Relaxed structures: FeGe

In FeGe, every Ge atom was replaced by Si, Ga or Pb. Each began in the structure of FeGe, and the atoms and the lattice relaxed within its symmetry.

FeGe (P6/mmm), spin-polarized, relaxed in TM (VASP):
{"group": "P6/mmm", "cell": {"a": 4.899, "c": 4.009}, "sites": [["Fe", "3f", 0, 0.5, 0], ["Ge", "1a", 0, 0, 0], ["Ge", "2d", "1/3", "2/3", 0.5]]}

FeGe (P6/mmm), spin-polarized, relaxed in vdW-DF-cx (SIESTA):
{"group": "P6/mmm", "cell": {"a": 4.937, "c": 4.033}, "sites": [["Fe", "3f", 0, 0.5, 0], ["Ge", "1a", 0, 0, 0], ["Ge", "2d", "1/3", "2/3", 0.5]]}

FeSi (P6/mmm), spin-polarized, relaxed in r2SCAN (our DFT code):
{"group": "P6/mmm", "cell": {"a": 4.781, "c": 3.9}, "sites": [["Fe", "3f", 0, 0.5, 0], ["Si", "1a", 0, 0, 0], ["Si", "2d", "1/3", "2/3", 0.5]]}

FeSi (P6/mmm), spin-polarized, relaxed in TM (VASP):
{"group": "P6/mmm", "cell": {"a": 4.777, "c": 3.855}, "sites": [["Fe", "3f", 0, 0.5, 0], ["Si", "1a", 0, 0, 0], ["Si", "2d", "1/3", "2/3", 0.5]]}

FeSi (P6/mmm), spin-polarized, relaxed in r2SCAN+rVV10 (our DFT code):
{"group": "P6/mmm", "cell": {"a": 4.774, "c": 3.892}, "sites": [["Fe", "3f", 0, 0.5, 0], ["Si", "1a", 0, 0, 0], ["Si", "2d", "1/3", "2/3", 0.5]]}

FeSi (P6/mmm), spin-polarized, relaxed in HSE06 (our DFT code) (doubtful):
{"group": "P6/mmm", "cell": {"a": 4.886, "c": 4.006}, "sites": [["Fe", "3f", 0, 0.5, 0], ["Si", "1a", 0, 0, 0], ["Si", "2d", "1/3", "2/3", 0.5]]}

FeSi (P6/mmm), spin-polarized, relaxed in HISS (our DFT code) (doubtful):
{"group": "P6/mmm", "cell": {"a": 4.895, "c": 4.017}, "sites": [["Fe", "3f", 0, 0.5, 0], ["Si", "1a", 0, 0, 0], ["Si", "2d", "1/3", "2/3", 0.5]]}

FeGa (P6/mmm), spin-polarized, relaxed in PBEsol (our DFT code):
{"group": "P6/mmm", "cell": {"a": 4.916, "c": 4.083}, "sites": [["Fe", "3f", 0, 0.5, 0], ["Ga", "1a", 0, 0, 0], ["Ga", "2d", "1/3", "2/3", 0.5]]}

FeGa (P6/mmm), spin-polarized, relaxed in LDA (VASP):
{"group": "P6/mmm", "cell": {"a": 4.864, "c": 4.016}, "sites": [["Fe", "3f", 0, 0.5, 0], ["Ga", "1a", 0, 0, 0], ["Ga", "2d", "1/3", "2/3", 0.5]]}

FeGa (P6/mmm), spin-polarized, relaxed in TM (VASP):
{"group": "P6/mmm", "cell": {"a": 4.937, "c": 4.104}, "sites": [["Fe", "3f", 0, 0.5, 0], ["Ga", "1a", 0, 0, 0], ["Ga", "2d", "1/3", "2/3", 0.5]]}

FeGa (P6/mmm), spin-polarized, relaxed in r2SCAN+rVV10 (our DFT code):
{"group": "P6/mmm", "cell": {"a": 4.949, "c": 4.152}, "sites": [["Fe", "3f", 0, 0.5, 0], ["Ga", "1a", 0, 0, 0], ["Ga", "2d", "1/3", "2/3", 0.5]]}

FeGa (P6/mmm), spin-polarized, relaxed in HSE06 (our DFT code):
{"group": "P6/mmm", "cell": {"a": 5.082, "c": 4.252}, "sites": [["Fe", "3f", 0, 0.5, 0], ["Ga", "1a", 0, 0, 0], ["Ga", "2d", "1/3", "2/3", 0.5]]}

FeGa (P6/mmm), spin-polarized, relaxed in HISS (our DFT code) (doubtful):
{"group": "P6/mmm", "cell": {"a": 5.109, "c": 4.236}, "sites": [["Fe", "3f", 0, 0.5, 0], ["Ga", "1a", 0, 0, 0], ["Ga", "2d", "1/3", "2/3", 0.5]]}

FeGa (P6/mmm), spin-polarized, relaxed in vdW-DF-cx (SIESTA):
{"group": "P6/mmm", "cell": {"a": 4.953, "c": 4.125}, "sites": [["Fe", "3f", 0, 0.5, 0], ["Ga", "1a", 0, 0, 0], ["Ga", "2d", "1/3", "2/3", 0.5]]}

FePb (P6/mmm), spin-polarized, relaxed in r2SCAN (our DFT code):
{"group": "P6/mmm", "cell": {"a": 5.494, "c": 4.726}, "sites": [["Fe", "3f", 0, 0.5, 0], ["Pb", "1a", 0, 0, 0], ["Pb", "2d", "1/3", "2/3", 0.5]]}

FePb (P6/mmm), spin-polarized, relaxed in TM (VASP):
{"group": "P6/mmm", "cell": {"a": 5.402, "c": 4.611}, "sites": [["Fe", "3f", 0, 0.5, 0], ["Pb", "1a", 0, 0, 0], ["Pb", "2d", "1/3", "2/3", 0.5]]}

FePb (P6/mmm), spin-polarized, relaxed in r2SCAN+rVV10 (our DFT code):
{"group": "P6/mmm", "cell": {"a": 5.461, "c": 4.687}, "sites": [["Fe", "3f", 0, 0.5, 0], ["Pb", "1a", 0, 0, 0], ["Pb", "2d", "1/3", "2/3", 0.5]]}

FePb (P6/mmm), spin-polarized, relaxed in HSE06 (our DFT code):
{"group": "P6/mmm", "cell": {"a": 5.578, "c": 4.793}, "sites": [["Fe", "3f", 0, 0.5, 0], ["Pb", "1a", 0, 0, 0], ["Pb", "2d", "1/3", "2/3", 0.5]]}

FePb (P6/mmm), spin-polarized, relaxed in HISS (our DFT code):
{"group": "P6/mmm", "cell": {"a": 5.596, "c": 4.799}, "sites": [["Fe", "3f", 0, 0.5, 0], ["Pb", "1a", 0, 0, 0], ["Pb", "2d", "1/3", "2/3", 0.5]]}

FeSi (P6/mmm), held on the lattice of FeGe, spin-polarized, relaxed in r2SCAN (our DFT code):
{"group": "P6/mmm", "cell": {"a": 4.992, "c": 4.122}, "sites": [["Fe", "3f", 0, 0.5, 0], ["Si", "1a", 0, 0, 0], ["Si", "2d", "1/3", "2/3", 0.5]]}

FeSi (P6/mmm), held on the lattice of FeGe, spin-polarized, relaxed in PBEsol (our DFT code):
{"group": "P6/mmm", "cell": {"a": 4.9, "c": 3.973}, "sites": [["Fe", "3f", 0, 0.5, 0], ["Si", "1a", 0, 0, 0], ["Si", "2d", "1/3", "2/3", 0.5]]}

FeSi (P6/mmm), held on the lattice of FeGe, spin-polarized, relaxed in LDA (VASP):
{"group": "P6/mmm", "cell": {"a": 4.872, "c": 3.914}, "sites": [["Fe", "3f", 0, 0.5, 0], ["Si", "1a", 0, 0, 0], ["Si", "2d", "1/3", "2/3", 0.5]]}

FeSi (P6/mmm), held on the lattice of FeGe, spin-polarized, relaxed in TM (VASP):
{"group": "P6/mmm", "cell": {"a": 4.898, "c": 4.009}, "sites": [["Fe", "3f", 0, 0.5, 0], ["Si", "1a", 0, 0, 0], ["Si", "2d", "1/3", "2/3", 0.5]]}

FeSi (P6/mmm), held on the lattice of FeGe, spin-polarized, relaxed in r2SCAN+rVV10 (our DFT code):
{"group": "P6/mmm", "cell": {"a": 4.975, "c": 4.099}, "sites": [["Fe", "3f", 0, 0.5, 0], ["Si", "1a", 0, 0, 0], ["Si", "2d", "1/3", "2/3", 0.5]]}

FeSi (P6/mmm), held on the lattice of FeGe, spin-polarized, relaxed in HSE06 (our DFT code):
{"group": "P6/mmm", "cell": {"a": 5.07, "c": 4.203}, "sites": [["Fe", "3f", 0, 0.5, 0], ["Si", "1a", 0, 0, 0], ["Si", "2d", "1/3", "2/3", 0.5]]}

FeSi (P6/mmm), held on the lattice of FeGe, spin-polarized, relaxed in HISS (our DFT code) (doubtful):
{"group": "P6/mmm", "cell": {"a": 5.096, "c": 4.218}, "sites": [["Fe", "3f", 0, 0.5, 0], ["Si", "1a", 0, 0, 0], ["Si", "2d", "1/3", "2/3", 0.5]]}
